Relaxed structures: HfTiN2

In HfTiN2, one N atom in 16 (next to 4 Hf and 2 Ti) was replaced by C or O. All runs used one cell of 32 atoms, in which the atoms and the lattice relaxed.

HfTiN2 (P4/mmm), relaxed in PBE (Quantum ESPRESSO):
{"group": "P4/mmm", "cell": {"a": 3.127, "c": 4.414}, "sites": [["Hf", "1d", 0.5, 0.5, 0.5], ["N", "1b", 0, 0, 0.5], ["N", "1c", 0.5, 0.5, 0], ["Ti", "1a", 0, 0, 0]]}

C substituting for N (next to 4 Hf and 2 Ti) in HfTiN2 (P4/mmm), 1 in 16, relaxed in PBE (Quantum ESPRESSO):
{"group": "I4/mmm", "cell": {"a": 8.865, "c": 8.831}, "sites": [["C", "2b", 0, 0, 0.5], ["Hf", "8i", 0, 0.2495, 0], ["Hf", "8j", 0, 0.25, 0.5], ["N", "2a", 0, 0, 0], ["N", "4c", 0, 0.5, 0], ["N", "8h", 0.2493, 0.2493, 0], ["N", "16n", 0, 0.2504, 0.2494], ["Ti", "4d", 0, 0.5, 0.25], ["Ti", "4e", 0, 0, 0.2575], ["Ti", "8f", 0.25, 0.25, 0.25]]}

O substituting for N (next to 4 Hf and 2 Ti) in HfTiN2 (P4/mmm), 1 in 16, relaxed in PBE (Quantum ESPRESSO):
{"group": "I4/mmm", "cell": {"a": 8.845, "c": 8.845}, "sites": [["Hf", "8i", 0, 0.2501, 0], ["Hf", "8j", 0, 0.2565, 0.5], ["N", "2a", 0, 0, 0], ["N", "4c", 0, 0.5, 0], ["N", "8h", 0.249, 0.249, 0.5], ["N", "16n", 0, 0.2478, 0.2511], ["O", "2b", 0, 0, 0.5], ["Ti", "4d", 0, 0.5, 0.25], ["Ti", "4e", 0, 0, 0.234], ["Ti", "8f", 0.25, 0.25, 0.25]]}

O substituting for N (next to 4 Hf and 2 Ti) in HfTiN2 (P4/mmm), 1 in 16, relaxed in r2SCAN (VASP):
{"group": "I4/mmm", "cell": {"a": 8.8, "c": 8.8}, "sites": [["Hf", "8i", 0, 0.2499, 0], ["Hf", "8j", 0, 0.2567, 0.5], ["N", "2a", 0, 0, 0], ["N", "4c", 0, 0.5, 0], ["N", "8h", 0.2489, 0.2489, 0.5], ["N", "16n", 0, 0.2479, 0.2512], ["O", "2b", 0, 0, 0.5], ["Ti", "4d", 0, 0.5, 0.25], ["Ti", "4e", 0, 0, 0.235], ["Ti", "8f", 0.25, 0.25, 0.25]]}
